Relaxed structures: TaN

Films of TaN with (10-10) faces were cut to different thicknesses. Each has the bulk's composition, and bare surfaces. The in-plane lattice was held at the bulk's, and all atoms relaxed.

The (10-10) surface of TaN (P-62m), 7.5 Å film, relaxed in PBEsol (Quantum ESPRESSO):
10
Lattice="5.179 0 0 0 2.896 0 0 0 18.9859" pbc="T T F"
Ta 2.485 1.448 6.699
N 1.03 0 6.795
N 3.654 0 7.658
Ta 0.004 1.448 8.013
N 0.593 0 9.493
Ta 2.636 0 9.493
Ta 0.004 1.448 10.973
N 3.654 0 11.328
N 1.03 0 12.191
Ta 2.485 1.448 12.287

The (10-10) surface of TaN (P-62m), 12.0 Å film, relaxed in PBEsol (Quantum ESPRESSO):
16
Lattice="5.179 0 0 0 2.896 0 0 0 23.4754" pbc="T T F"
Ta 2.488 1.448 6.675
N 1.035 0 6.802
N 3.645 0 7.663
Ta 5.176 1.448 8.02
N 0.569 0 9.507
Ta 2.61 0 9.471
Ta 0.009 1.448 11.003
N 3.613 0 11.244
N 1.023 0 12.231
Ta 2.598 1.448 12.472
Ta 0.021 0 14.005
N 3.159 0 13.968
Ta 2.587 1.448 15.455
N 1.056 0 15.812
N 3.624 0 16.674
Ta 5.077 1.448 16.8

The (10-10) surface of TaN (P-62m), 16.5 Å film, relaxed in PBEsol (Quantum ESPRESSO):
22
Lattice="5.179 0 0 0 2.896 0 0 0 27.9648" pbc="T T F"
Ta 2.482 1.448 6.68
N 1.029 0 6.798
N 3.64 0 7.666
Ta 5.172 1.448 8.019
N 0.57 0 9.507
Ta 2.608 0 9.474
Ta 0.007 1.448 10.999
N 3.613 0 11.253
N 1.027 0 12.221
Ta 2.599 1.448 12.483
Ta 0.007 0 13.982
N 3.148 0 13.982
Ta 2.599 1.448 15.482
N 1.027 0 15.744
N 3.613 0 16.712
Ta 0.007 1.448 16.966
N 0.57 0 18.458
Ta 2.608 0 18.491
Ta 5.172 1.448 19.945
N 3.64 0 20.299
N 1.029 0 21.167
Ta 2.482 1.448 21.284
